Relaxed structures: AuIn2

In AuIn2, every In atom was replaced by Al or Ga. Each began in the structure of AuIn2, and the atoms and the lattice relaxed within its symmetry.

AuAl2 (Fm-3m), held on the lattice of AuIn2, relaxed in r2SCAN (GPAW):
{"group": "Fm-3m", "cell": {"a": 6.561}, "sites": [["Al", "8c", 0.25, 0.25, 0.25], ["Au", "4a", 0, 0, 0]]}
